Relaxed structures: GaAl2N3

In GaAl2N3, one Ga atom in 4 was replaced by Si, Cd or Sn. All runs used one cell of 24 atoms, in which the atoms and the lattice relaxed.

Si substituting for Ga in GaAl2N3 (P3m1), 1 in 4, relaxed in PBEsol (VASP):
{"group": "P3m1", "cell": {"a": 6.215, "c": 7.595}, "sites": [["Al", "1b", "1/3", "2/3", 0.6593], ["Al", "1c", "2/3", "1/3", 0.3396], ["Al", "3d", 0.167, 0.334, 0.3331], ["Al", "3d", 0.3292, 0.1646, 0.6643], ["Ga", "3d", 0.0019, 0.5009, 0.0031], ["N", "1a", 0, 0, 0.2341], ["N", "1b", "1/3", "2/3", 0.9085], ["N", "1c", "2/3", "1/3", 0.5926], ["N", "3d", 0.1655, 0.3311, 0.5812], ["N", "3d", 0.3104, 0.1552, 0.9171], ["N", "3d", 0.5004, 0.0007, 0.2568], ["Si", "1a", 0, 0, 0.9991]]}

Cd substituting for Ga in GaAl2N3 (P3m1), 1 in 4, spin-polarized, relaxed in PBEsol (VASP):
{"group": "P3m1", "cell": {"a": 6.283, "c": 7.785}, "sites": [["Al", "1b", "1/3", "2/3", 0.6686], ["Al", "1c", "2/3", "1/3", 0.3297], ["Al", "3d", 0.1678, 0.3357, 0.3408], ["Al", "3d", 0.337, 0.1685, 0.6578], ["Cd", "1a", 0, 0, 0.0117], ["Ga", "3d", 0.0021, 0.501, 0.0019], ["N", "1a", 0, 0, 0.2867], ["N", "1b", "1/3", "2/3", 0.9129], ["N", "1c", "2/3", "1/3", 0.5713], ["N", "3d", 0.0014, 0.5007, 0.2542], ["N", "3d", 0.1687, 0.3375, 0.5863], ["N", "3d", 0.3623, 0.1811, 0.8987]]}

Sn substituting for Ga in GaAl2N3 (P3m1), 1 in 4, spin-polarized, relaxed in PBEsol (VASP):
{"group": "P3m1", "cell": {"a": 6.31, "c": 7.756}, "sites": [["Al", "1b", "1/3", "2/3", 0.6675], ["Al", "1c", "2/3", "1/3", 0.3325], ["Al", "3d", 0.169, 0.338, 0.3402], ["Al", "3d", 0.3374, 0.1687, 0.6576], ["Ga", "3d", 0.0033, 0.5017, 0.0015], ["N", "1a", 0, 0, 0.2765], ["N", "1b", "1/3", "2/3", 0.9116], ["N", "1c", "2/3", "1/3", 0.5763], ["N", "3d", 0.0002, 0.5001, 0.2556], ["N", "3d", 0.1679, 0.3358, 0.5857], ["N", "3d", 0.3506, 0.1753, 0.9031], ["Sn", "1a", 0, 0, 0.0046]]}
